Computed properties of VNb2Mn3 (P4/mmm)

VNb2Mn3 was built from TaNb2Mn3 (P4/mmm) by replacing Ta by V.

How was it computed?
The geometry is from r2SCAN (our DFT code, 500 eV cutoff) under symmetry constraints. Values from the hybrid HSE06 (our DFT code), PBEsol (our DFT code) and the machine-learned potential PET-OMat-S follow a separate relaxation.

Computing times, on virtual CPUs of a shared AMD EPYC server
Method | k-points | One run
r2SCAN (our DFT code) | 13×13×4 | 40 s on 1 CPU
PBEsol (our DFT code) | 13×13×4 | 48 s on 1 CPU
r2SCAN+SOC (VASP) | 13×13×4 | not given
r2SCAN (our DFT code, second run) | 13×13×4 | 29 s on 1 CPU
MS-PBEl (VASP) | 13×13×4 | not given
HSE06 (our DFT code) | 11×11×3 | 38 s on 4 CPUs
PET-OMat-S | n/a | under 1 s on 1 CPU
One run is the wall time to compute the 6-atom cell from scratch, at fixed geometry with those k-points, plus any analysis of its bands, orbitals and charges, which differs between methods.

The properties listed below are for a state with no moment on Mn. The formation energy's elemental references include antiferromagnetic fcc Mn. HSE06 tends to make a metal's bands too wide and its moments too large, so a GGA is often nearer to measurement. The density of states is a broadened average over interpolated bands, and can be 20% or more from the value at the Fermi level itself.

Where are the atoms?
The crystal is tetragonal (P4/mmm). Its primitive cell in extended XYZ format, in Å:
6
Lattice="2.9899 0 0 0 2.9899 0 0 0 8.9757" pbc="T T T"
Mn 1.495 1.495 4.488
Mn 1.495 1.495 1.397
Mn 1.495 1.495 7.578
Nb 0 0 2.946
Nb 0 0 6.03
V 0 0 0

What is known of its stability?
At 0 K, r2SCAN finds no imaginary vibration at the zone centre.

What does the calculation predict?
Property | r2SCAN | HSE06 | PBEsol | PET-OMat-S
Formation energy (eV/atom) | −0.006 | 0.536 | −0.171 | −0.158
Volume per atom (Å³) | 13.37 | 13.26 | 13.08 | 13.65
Bulk modulus (GPa) | n/a | n/a | 244 | 208
Density of states at E_F (states/eV per atom) | 0.31 | 0.20 | 0.38 | n/a
Shear modulus (GPa) | n/a | n/a | 99 | 89
Debye temperature from elasticity (K) | n/a | n/a | 484 | 460
Highest phonon at Γ (cm⁻¹) | 345 | 361 | 337 | 328

It has no band gap in r2SCAN. It has none in HSE06 either.